Relaxed structures: ZrRh8Sb2

One point defect at a time was put into ZrRh8Sb2: Sb vacancy; Zr interstitial; H interstitial. The perfect cell has 33 atoms. Its lattice was held, and the atoms relaxed.

ZrRh8Sb2 (Immm), relaxed in r2SCAN+SOC:
{"group": "Immm", "cell": {"a": 4.027, "b": 7.172, "c": 12.23}, "sites": [["Rh", "4h", 0, 0.2246, 0.5], ["Rh", "4j", 0, 0.5, 0.348], ["Rh", "8l", 0, 0.2601, 0.1686], ["Sb", "4i", 0, 0, 0.3277], ["Zr", "2a", 0, 0, 0]]}

A neutral Sb vacancy in ZrRh8Sb2 (Immm), 33-atom cell, relaxed in r2SCAN:
{"group": "Imm2", "cell": {"a": 7.167, "b": 12.085, "c": 12.228}, "sites": [["Rh", "2a", 0, 0, 0.1488], ["Rh", "2a", 0, 0, 0.8404], ["Rh", "4c", 0.227, 0.5, 0.4914], ["Rh", "4c", 0.2299, 0.5, 0.1823], ["Rh", "4c", 0.2488, 0, 0.3275], ["Rh", "4d", 0, 0.3272, 0.8474], ["Rh", "4d", 0, 0.3331, 0.1559], ["Rh", "8e", 0.2247, 0.1656, 0.5013], ["Rh", "8e", 0.2268, 0.3403, 0.3336], ["Rh", "8e", 0.2362, 0.3323, 0.6671], ["Sb", "2b", 0, 0.5, 0.6629], ["Sb", "4d", 0, 0.159, 0.6755], ["Sb", "4d", 0, 0.1656, 0.3268], ["Zr", "2b", 0, 0.5, 0.9991], ["Zr", "4d", 0, 0.1675, 0.9997]]}

A neutral Sb vacancy in ZrRh8Sb2 (Immm), 33-atom cell, relaxed in PBEsol:
{"group": "Imm2", "cell": {"a": 7.148, "b": 12.002, "c": 12.134}, "sites": [["Rh", "2b", 0, 0.5, 0.1602], ["Rh", "2b", 0, 0.5, 0.8505], ["Rh", "4c", 0.2259, 0, 0.8168], ["Rh", "4c", 0.2269, 0, 0.509], ["Rh", "4c", 0.2497, 0, 0.1727], ["Rh", "4d", 0, 0.1681, 0.8441], ["Rh", "4d", 0, 0.1729, 0.1534], ["Rh", "8e", 0.2248, 0.1597, 0.6656], ["Rh", "8e", 0.226, 0.3345, 0.4986], ["Rh", "8e", 0.2361, 0.168, 0.3332], ["Sb", "2a", 0, 0, 0.3378], ["Sb", "4d", 0, 0.3354, 0.6731], ["Sb", "4d", 0, 0.342, 0.3244], ["Zr", "2a", 0, 0, 0.0008], ["Zr", "4d", 0, 0.3329, 0.0008]]}

A neutral Sb vacancy in ZrRh8Sb2 (Immm), 33-atom cell, relaxed in r2SCAN+SOC:
{"group": "Imm2", "cell": {"a": 7.172, "b": 12.08, "c": 12.23}, "sites": [["Rh", "2b", 0, 0.5, 0.149], ["Rh", "2b", 0, 0.5, 0.8404], ["Rh", "4c", 0.2272, 0, 0.4914], ["Rh", "4c", 0.2302, 0, 0.1822], ["Rh", "4c", 0.2488, 0.5, 0.3275], ["Rh", "4d", 0, 0.1669, 0.156], ["Rh", "4d", 0, 0.1727, 0.8473], ["Rh", "8e", 0.225, 0.3344, 0.5013], ["Rh", "8e", 0.2269, 0.1597, 0.3336], ["Rh", "8e", 0.2364, 0.1677, 0.6672], ["Sb", "2a", 0, 0, 0.6628], ["Sb", "4d", 0, 0.3343, 0.327], ["Sb", "4d", 0, 0.3409, 0.6753], ["Zr", "2a", 0, 0, 0.9991], ["Zr", "4d", 0, 0.3325, 0.9997]]}

A neutral Zr interstitial in ZrRh8Sb2 (Immm), 33-atom cell, relaxed in r2SCAN:
{"group": "Immm", "cell": {"a": 7.167, "b": 12.085, "c": 12.228}, "sites": [["Rh", "4e", 0.2264, 0.5, 0.5], ["Rh", "4i", 0, 0, 0.153], ["Rh", "8l", 0, 0.331, 0.1487], ["Rh", "8m", 0.2443, 0, 0.3296], ["Rh", "8n", 0.2194, 0.1744, 0.5], ["Rh", "16o", 0.2332, 0.3342, 0.3334], ["Sb", "4j", 0, 0.5, 0.3332], ["Sb", "8l", 0, 0.1694, 0.3163], ["Zr", "2c", 0, 0, 0.5], ["Zr", "2d", 0, 0.5, 0], ["Zr", "4g", 0, 0.1625, 0]]}

A neutral Zr interstitial in ZrRh8Sb2 (Immm), 33-atom cell, relaxed in PBEsol:
{"group": "Immm", "cell": {"a": 7.148, "b": 12.002, "c": 12.134}, "sites": [["Rh", "4f", 0.2279, 0, 0.5], ["Rh", "4j", 0, 0.5, 0.1536], ["Rh", "8l", 0, 0.1687, 0.1496], ["Rh", "8m", 0.2452, 0.5, 0.3295], ["Rh", "8n", 0.2206, 0.3256, 0.5], ["Rh", "16o", 0.2337, 0.1659, 0.3336], ["Sb", "4i", 0, 0, 0.3334], ["Sb", "8l", 0, 0.3308, 0.3167], ["Zr", "2a", 0, 0, 0], ["Zr", "2b", 0, 0.5, 0.5], ["Zr", "4g", 0, 0.3371, 0]]}

A neutral Zr interstitial in ZrRh8Sb2 (Immm), 33-atom cell, relaxed in r2SCAN+SOC:
{"group": "Immm", "cell": {"a": 7.172, "b": 12.08, "c": 12.23}, "sites": [["Rh", "4e", 0.2266, 0.5, 0.5], ["Rh", "4i", 0, 0, 0.1532], ["Rh", "8l", 0, 0.331, 0.1488], ["Rh", "8m", 0.2444, 0, 0.3296], ["Rh", "8n", 0.2196, 0.1744, 0.5], ["Rh", "16o", 0.2334, 0.3342, 0.3333], ["Sb", "4j", 0, 0.5, 0.3334], ["Sb", "8l", 0, 0.1694, 0.3165], ["Zr", "2c", 0, 0, 0.5], ["Zr", "2d", 0, 0.5, 0], ["Zr", "4g", 0, 0.1625, 0]]}

A neutral H interstitial in ZrRh8Sb2 (Immm), 33-atom cell, relaxed in r2SCAN:
{"group": "Imm2", "cell": {"a": 12.085, "b": 12.228, "c": 7.167}, "sites": [["H", "2b", 0, 0.5, 0.369], ["Rh", "2a", 0, 0, 0.4406], ["Rh", "2a", 0, 0, 0.8867], ["Rh", "4c", 0.1646, 0.5, 0.3844], ["Rh", "4c", 0.1679, 0.5, 0.9415], ["Rh", "4d", 0, 0.151, 0.1634], ["Rh", "4d", 0, 0.3302, 0.9247], ["Rh", "4d", 0, 0.3341, 0.3992], ["Rh", "8e", 0.1657, 0.1691, 0.4237], ["Rh", "8e", 0.1667, 0.3485, 0.6638], ["Rh", "8e", 0.1672, 0.1669, 0.9016], ["Sb", "4d", 0, 0.1733, 0.6632], ["Sb", "8e", 0.1676, 0.3257, 0.1615], ["Zr", "2b", 0, 0.5, 0.6759], ["Zr", "4c", 0.1667, 0, 0.1642]]}

A neutral H interstitial in ZrRh8Sb2 (Immm), 33-atom cell, relaxed in PBEsol:
{"group": "Imm2", "cell": {"a": 12.002, "b": 12.134, "c": 7.148}, "sites": [["H", "2b", 0, 0.5, 0.0301], ["Rh", "2a", 0, 0, 0.1027], ["Rh", "2a", 0, 0, 0.5518], ["Rh", "4c", 0.1649, 0.5, 0.0494], ["Rh", "4c", 0.1679, 0.5, 0.6036], ["Rh", "4d", 0, 0.1517, 0.8269], ["Rh", "4d", 0, 0.3305, 0.5878], ["Rh", "4d", 0, 0.3338, 0.0635], ["Rh", "8e", 0.1657, 0.1689, 0.087], ["Rh", "8e", 0.1667, 0.3478, 0.3274], ["Rh", "8e", 0.1672, 0.1669, 0.5657], ["Sb", "4d", 0, 0.1729, 0.327], ["Sb", "8e", 0.1675, 0.326, 0.8252], ["Zr", "2b", 0, 0.5, 0.3382], ["Zr", "4c", 0.1667, 0, 0.8279]]}

A neutral H interstitial in ZrRh8Sb2 (Immm), 33-atom cell, relaxed in r2SCAN+SOC:
{"group": "Imm2", "cell": {"a": 12.08, "b": 12.23, "c": 7.172}, "sites": [["H", "2b", 0, 0.5, 0.3693], ["Rh", "2a", 0, 0, 0.4403], ["Rh", "2a", 0, 0, 0.8869], ["Rh", "4c", 0.1646, 0.5, 0.3846], ["Rh", "4c", 0.168, 0.5, 0.9413], ["Rh", "4d", 0, 0.1511, 0.1634], ["Rh", "4d", 0, 0.3302, 0.9245], ["Rh", "4d", 0, 0.334, 0.3994], ["Rh", "8e", 0.1657, 0.1692, 0.4235], ["Rh", "8e", 0.1667, 0.3484, 0.6639], ["Rh", "8e", 0.1672, 0.167, 0.9018], ["Sb", "4d", 0, 0.1731, 0.6631], ["Sb", "8e", 0.1676, 0.3259, 0.1615], ["Zr", "2b", 0, 0.5, 0.6758], ["Zr", "4c", 0.1667, 0, 0.1642]]}
